Tetragonal BaZn4Si3 from first principles

BaZn4Si3 was derived from BaMg4Si3 (P4/mmm) by replacing Mg by Zn.

How was it computed?
The geometry is from PBE (420 eV cutoff) under symmetry constraints. Values from the machine-learned potential SevenNet-l3i5 and r2SCAN+rVV10 follow a separate relaxation.

Computing times, on virtual CPUs of a shared Intel Xeon (Granite Rapids) server
Method | k-points | One run
PBE | 8×8×4 | 27 s on 1 CPU
r2SCAN+rVV10 | 8×8×4 | 43 s on 1 CPU
SevenNet-l3i5 | n/a | under 1 s on 1 CPU
One run is the wall time to compute the 8-atom cell from scratch, at fixed geometry with those k-points, plus any analysis of its bands, orbitals and charges, which differs between methods.

The density of states is a broadened average over interpolated bands, and can be 20% or more from the value at the Fermi level itself. PBE: This metal's shear constants change too much with the k-mesh or smearing to give.

Where are the atoms?
The crystal is tetragonal (P4/mmm). Its primitive cell in POSCAR format:
BaZn4Si3
1.0
4.4727 0 0
0 4.4727 0
0 0 7.7332
Zn Si Ba
4 3 1
Direct
0.5 0 0.6743
0 0.5 0.6743
0.5 0 0.3257
0 0.5 0.3257
0 0 0.5
0.5 0.5 0.8421
0.5 0.5 0.1579
0 0 0

What does the calculation predict?
Property | PBE | SevenNet-l3i5 | r2SCAN+rVV10
Formation energy (eV/atom) | −0.167 | −0.175 | −0.196
Volume per atom (Å³) | 19.34 | 19.48 | 18.70
Bulk modulus (GPa) | 65 | 58 | 75
Density of states at E_F (states/eV per atom) | 0.23 | n/a | 0.20
Highest phonon at Γ (cm⁻¹) | 343 | 307 | 355

It has no band gap in PBE, and the states at the Fermi level are mainly Si p and Zn p.

What is known of its stability?
At 0 K, PBE finds no imaginary vibration at the zone centre.